Relaxed structures: WRh3

In WRh3, one W atom in 6 was replaced by Sr, La or Lu. All runs used one cell of 24 atoms, in which the atoms and the lattice relaxed.

WRh3 (P63/mmc), relaxed in vdW-DF3-opt1 (Quantum ESPRESSO):
{"group": "P6_3/mmc", "cell": {"a": 5.462, "c": 4.345}, "sites": [["Rh", "6h", 0.1668, 0.3336, 0.25], ["W", "2d", "1/3", "2/3", 0.75]]}

Sr substituting for W in WRh3 (P63/mmc), 1 in 6, relaxed in r2SCAN (our DFT code):
{"group": "R32", "cell": {"a": 9.525, "c": 13.241}, "sites": [["Rh", "9d", 0, 0.5012, 0], ["Rh", "9e", 0, 0.8349, 0.5], ["Rh", "18f", 0.0018, 0.8282, 0.1722], ["Rh", "18f", 0.011, 0.5047, 0.3319], ["Sr", "3a", 0, 0, 0], ["W", "6c", 0, 0, 0.3312], ["W", "9e", 0, 0.3358, 0.5]]}

Sr substituting for W in WRh3 (P63/mmc), 1 in 6, relaxed in PBEsol (our DFT code):
{"group": "R32", "cell": {"a": 9.473, "c": 13.177}, "sites": [["Rh", "9d", 0, 0.8345, 0], ["Rh", "9e", 0, 0.5011, 0.5], ["Rh", "18f", 0.0016, 0.8284, 0.6718], ["Rh", "18f", 0.0101, 0.5047, 0.832], ["Sr", "3b", 0, 0, 0.5], ["W", "6c", 0, 0, 0.1687], ["W", "9d", 0, 0.3358, 0]]}

Sr substituting for W in WRh3 (P63/mmc), 1 in 6, relaxed in HSE06 (our DFT code):
{"group": "R32", "cell": {"a": 9.472, "c": 13.173}, "sites": [["Rh", "9d", 0, 0.5014, 0], ["Rh", "9e", 0, 0.8347, 0.5], ["Rh", "18f", 0.002, 0.8283, 0.1722], ["Rh", "18f", 0.0109, 0.5047, 0.3321], ["Sr", "3a", 0, 0, 0], ["W", "6c", 0, 0, 0.3311], ["W", "9e", 0, 0.3357, 0.5]]}

La substituting for W in WRh3 (P63/mmc), 1 in 6, relaxed in r2SCAN (our DFT code):
{"group": "R32", "cell": {"a": 9.545, "c": 13.242}, "sites": [["La", "3b", 0, 0, 0.5], ["Rh", "9d", 0, 0.8351, 0], ["Rh", "9e", 0, 0.501, 0.5], ["Rh", "18f", 0.0019, 0.8285, 0.6717], ["Rh", "18f", 0.0113, 0.5045, 0.832], ["W", "6c", 0, 0, 0.1678], ["W", "9d", 0, 0.335, 0]]}

La substituting for W in WRh3 (P63/mmc), 1 in 6, relaxed in PBEsol (our DFT code):
{"group": "R32", "cell": {"a": 9.493, "c": 13.178}, "sites": [["La", "3b", 0, 0, 0.5], ["Rh", "9d", 0, 0.8347, 0], ["Rh", "9e", 0, 0.501, 0.5], ["Rh", "18f", 0.0017, 0.8288, 0.6713], ["Rh", "18f", 0.0103, 0.5044, 0.8321], ["W", "6c", 0, 0, 0.1677], ["W", "9d", 0, 0.335, 0]]}

La substituting for W in WRh3 (P63/mmc), 1 in 6, relaxed in vdW-DF3-opt1 (Quantum ESPRESSO):
{"group": "R32", "cell": {"a": 9.537, "c": 13.239}, "sites": [["La", "3a", 0, 0, 0], ["Rh", "9d", 0, 0.5009, 0], ["Rh", "9e", 0, 0.8349, 0.5], ["Rh", "18f", 0.0018, 0.8286, 0.1716], ["Rh", "18f", 0.0107, 0.5044, 0.332], ["W", "6c", 0, 0, 0.3323], ["W", "9e", 0, 0.3352, 0.5]]}

La substituting for W in WRh3 (P63/mmc), 1 in 6, relaxed in HSE06 (our DFT code):
{"group": "R32", "cell": {"a": 9.495, "c": 13.174}, "sites": [["La", "3a", 0, 0, 0], ["Rh", "9d", 0, 0.5013, 0], ["Rh", "9e", 0, 0.835, 0.5], ["Rh", "18f", 0.0023, 0.8285, 0.1719], ["Rh", "18f", 0.0111, 0.5046, 0.332], ["W", "6c", 0, 0, 0.3321], ["W", "9e", 0, 0.335, 0.5]]}

Lu substituting for W in WRh3 (P63/mmc), 1 in 6, relaxed in r2SCAN (our DFT code):
{"group": "R32", "cell": {"a": 9.498, "c": 13.149}, "sites": [["Lu", "3a", 0, 0, 0], ["Rh", "9d", 0, 0.5006, 0], ["Rh", "9e", 0, 0.8343, 0.5], ["Rh", "18f", 0.001, 0.8296, 0.1702], ["Rh", "18f", 0.0067, 0.5028, 0.3325], ["W", "6c", 0, 0, 0.3313], ["W", "9e", 0, 0.3351, 0.5]]}

Lu substituting for W in WRh3 (P63/mmc), 1 in 6, relaxed in PBEsol (our DFT code):
{"group": "R32", "cell": {"a": 9.451, "c": 13.097}, "sites": [["Lu", "3b", 0, 0, 0.5], ["Rh", "9d", 0, 0.8341, 0], ["Rh", "9e", 0, 0.5007, 0.5], ["Rh", "18f", 0.0009, 0.8296, 0.67], ["Rh", "18f", 0.0064, 0.503, 0.8325], ["W", "6c", 0, 0, 0.1686], ["W", "9d", 0, 0.3351, 0]]}

Lu substituting for W in WRh3 (P63/mmc), 1 in 6, relaxed in r2SCAN+SOC (our DFT code):
{"group": "R32", "cell": {"a": 9.498, "c": 13.149}, "sites": [["Lu", "3a", 0, 0, 0], ["Rh", "9d", 0, 0.5006, 0], ["Rh", "9e", 0, 0.8344, 0.5], ["Rh", "18f", 0.001, 0.8297, 0.1702], ["Rh", "18f", 0.0066, 0.5028, 0.3325], ["W", "6c", 0, 0, 0.3313], ["W", "9e", 0, 0.3351, 0.5]]}

Lu substituting for W in WRh3 (P63/mmc), 1 in 6, relaxed in HSE06 (our DFT code):
{"group": "R32", "cell": {"a": 9.452, "c": 13.086}, "sites": [["Lu", "3a", 0, 0, 0], ["Rh", "9d", 0, 0.5008, 0], ["Rh", "9e", 0, 0.8343, 0.5], ["Rh", "18f", 0.0013, 0.8295, 0.1704], ["Rh", "18f", 0.0071, 0.503, 0.3325], ["W", "6c", 0, 0, 0.3313], ["W", "9e", 0, 0.3351, 0.5]]}
